Relaxed structures: KNbO3

A uniaxial stress strained KNbO3 along [100]. Positive strain is tensile. The atoms and the rest of the lattice relaxed, so that the only stress is the imposed one.

KNbO3 (P4mm), -1% uniaxial strain along [100], relaxed in PBEsol (Quantum ESPRESSO):
{"group": "Pmm2", "cell": {"a": 3.93, "b": 3.974, "c": 4.081}, "sites": [["K", "1d", 0.5, 0.5, 0.5004], ["Nb", "1a", 0, 0, 0.0162], ["O", "1a", 0, 0, 0.471], ["O", "1b", 0, 0.5, 0.9765], ["O", "1c", 0.5, 0, 0.9707]]}

KNbO3 (P4mm), +1% uniaxial strain along [100], relaxed in PBEsol (Quantum ESPRESSO):
{"group": "Pmm2", "cell": {"a": 3.964, "b": 4.009, "c": 4.044}, "sites": [["K", "1d", 0.5, 0.5, 0.5023], ["Nb", "1a", 0, 0, 0.9884], ["O", "1a", 0, 0, 0.5266], ["O", "1b", 0, 0.5, 0.0217], ["O", "1c", 0.5, 0, 0.0261]]}

KNbO3 (P4mm), +2% uniaxial strain along [100], relaxed in PBEsol (Quantum ESPRESSO):
{"group": "Pmm2", "cell": {"a": 3.96, "b": 4.049, "c": 4.032}, "sites": [["K", "1d", 0.5, 0.5, 0.503], ["Nb", "1a", 0, 0, 0.9898], ["O", "1a", 0, 0, 0.5261], ["O", "1b", 0, 0.5, 0.0193], ["O", "1c", 0.5, 0, 0.027]]}

KNbO3 (P4mm), +2% uniaxial strain along [100], other dimensions held, relaxed in PBEsol (Quantum ESPRESSO):
{"group": "Pmm2", "cell": {"a": 3.969, "b": 4.049, "c": 4.059}, "sites": [["K", "1d", 0.5, 0.5, 0.5014], ["Nb", "1a", 0, 0, 0.9874], ["O", "1a", 0, 0, 0.5287], ["O", "1b", 0, 0.5, 0.0202], ["O", "1c", 0.5, 0, 0.0275]]}
